Relaxed structures: LaVO4

Films of LaVO4 with (100) faces were cut to different thicknesses. Each has the bulk's composition, and bare surfaces. Indices refer to the conventional cell of the ordered crystal (I41/amd). The in-plane lattice was held at the bulk's, and all atoms relaxed.

LaVO4 (I41/amd), relaxed in PBE (Quantum ESPRESSO):
{"group": "I4_1/amd", "origin": 2, "cell": {"a": 7.53, "c": 6.562}, "sites": [["La", "4b", 0, 0.25, 0.375], ["O", "16h", 0, 0.0732, 0.7078], ["V", "4a", 0, 0.25, 0.875]]}

LaVO4 (I41/amd), relaxed in WC (SIESTA):
{"group": "I4_1/amd", "origin": 2, "cell": {"a": 7.454, "c": 6.524}, "sites": [["La", "4b", 0, 0.25, 0.375], ["O", "16h", 0, 0.0723, 0.7069], ["V", "4a", 0, 0.25, 0.875]]}

The (100) surface of LaVO4 (I41/amd), 3.8 Å film, relaxed in PBE (Quantum ESPRESSO):
12
Lattice="7.5311 0 0 0 6.562 0 0 0 15.6625" pbc="T T F"
O 3.766 5.491 6.555
O 0 5.992 6.555
V 3.766 0.059 7.831
O 2.428 1.202 7.831
O 5.103 1.202 7.831
La 0 1.43 7.831
La 3.766 3.491 7.831
O 1.338 3.719 7.831
O 6.194 3.719 7.831
V 0 4.863 7.831
O 3.766 5.491 9.107
O 0 5.992 9.107

The (100) surface of LaVO4 (I41/amd), 3.8 Å film, relaxed in WC (SIESTA):
12
Lattice="7.453 0 0 0 6.524 0 0 0 15.6625" pbc="T T F"
O 3.727 5.452 6.555
O 0 5.965 6.555
V 3.727 0.047 7.831
O 2.401 1.202 7.831
O 5.053 1.202 7.831
La 0 1.444 7.831
La 3.727 3.449 7.831
O 1.326 3.691 7.831
O 6.127 3.691 7.831
V 0 4.846 7.831
O 3.727 5.452 9.107
O 0 5.965 9.107

The (100) surface of LaVO4 (I41/amd), 7.5 Å film, relaxed in PBE (Quantum ESPRESSO):
24
Lattice="7.5311 0 0 0 6.562 0 0 0 19.4278" pbc="T T F"
O 3.766 5.442 6.578
O 0 6.042 6.578
O 2.434 1.142 7.734
O 5.097 1.142 7.734
O 1.331 3.779 7.734
O 6.2 3.779 7.734
V 3.766 0.015 7.805
V 0 4.907 7.805
La 0 1.589 7.9
La 3.766 3.333 7.9
O 3.766 5.484 9.19
O 0 6 9.19
O 0 2.203 10.238
O 3.766 2.719 10.238
La 0 0.052 11.528
La 3.766 4.87 11.528
V 3.766 1.626 11.622
V 0 3.296 11.622
O 2.434 0.498 11.694
O 5.097 0.498 11.694
O 1.331 4.423 11.694
O 6.2 4.423 11.694
O 0 2.161 12.85
O 3.766 2.761 12.85

The (100) surface of LaVO4 (I41/amd), 7.5 Å film, relaxed in WC (SIESTA):
24
Lattice="7.453 0 0 0 6.524 0 0 0 19.4278" pbc="T T F"
O 3.727 5.415 6.598
O 0 6.003 6.598
V 3.727 0.013 7.829
O 2.403 1.142 7.752
O 5.05 1.142 7.752
O 1.323 3.751 7.752
O 6.13 3.751 7.752
V 0 4.88 7.829
La 0 1.582 7.91
La 3.727 3.311 7.91
O 3.727 5.441 9.201
O 0 5.976 9.201
O 0 2.179 10.227
O 3.727 2.714 10.227
La 0 0.049 11.518
La 3.727 4.844 11.518
V 3.727 1.618 11.599
V 0 3.275 11.599
O 2.403 0.489 11.676
O 5.05 0.489 11.676
O 1.323 4.404 11.676
O 6.13 4.404 11.676
O 0 2.153 12.83
O 3.727 2.74 12.83

The (100) surface of LaVO4 (I41/amd), 11.3 Å film, relaxed in PBE (Quantum ESPRESSO):
36
Lattice="7.5311 0 0 0 6.562 0 0 0 23.1931" pbc="T T F"
O 3.766 5.447 6.578
O 0 6.037 6.578
O 2.434 1.157 7.737
O 5.097 1.157 7.737
O 1.332 3.765 7.737
O 6.199 3.765 7.737
V 3.766 0.028 7.803
V 0 4.893 7.803
La 0 1.562 7.894
La 3.766 3.36 7.894
O 3.766 5.51 9.185
O 0 5.974 9.185
O 0 2.158 10.262
O 3.766 2.764 10.262
O 2.434 0.572 11.597
O 5.097 0.572 11.597
V 3.766 1.664 11.597
V 0 3.258 11.597
O 1.332 4.35 11.597
O 6.2 4.35 11.597
La 3.766 4.957 11.597
La 0 6.526 11.597
O 0 2.158 12.931
O 3.766 2.764 12.931
O 3.766 5.51 14.008
O 0 5.974 14.008
La 0 1.562 15.299
La 3.766 3.36 15.299
V 3.766 0.028 15.39
V 0 4.893 15.39
O 2.434 1.157 15.456
O 5.097 1.157 15.456
O 1.332 3.765 15.456
O 6.199 3.765 15.456
O 3.766 5.447 16.616
O 0 6.037 16.616

The (100) surface of LaVO4 (I41/amd), 11.3 Å film, relaxed in WC (SIESTA):
36
Lattice="7.453 0 0 0 6.524 0 0 0 23.1931" pbc="T T F"
O 3.727 5.419 6.616
O 0 5.998 6.616
V 3.727 0.025 7.844
O 2.403 1.156 7.775
O 5.05 1.156 7.775
O 1.323 3.737 7.775
O 6.13 3.737 7.775
V 0 4.868 7.844
La 0 1.559 7.924
La 3.727 3.334 7.924
O 3.727 5.464 9.215
O 0 5.953 9.215
O 0 2.142 10.27
O 3.727 2.751 10.27
O 2.401 0.561 11.597
O 5.052 0.561 11.597
V 3.727 1.652 11.597
V 0 3.241 11.597
O 1.325 4.332 11.597
O 6.128 4.332 11.597
La 3.727 4.924 11.597
La 0 6.493 11.597
O 0 2.142 12.923
O 3.727 2.751 12.923
O 3.727 5.464 13.978
O 0 5.953 13.978
V 3.727 0.025 15.349
La 0 1.559 15.269
La 3.727 3.334 15.269
V 0 4.868 15.349
O 2.403 1.156 15.419
O 5.05 1.156 15.419
O 1.323 3.737 15.419
O 6.13 3.737 15.419
O 3.727 5.419 16.578
O 0 5.998 16.578
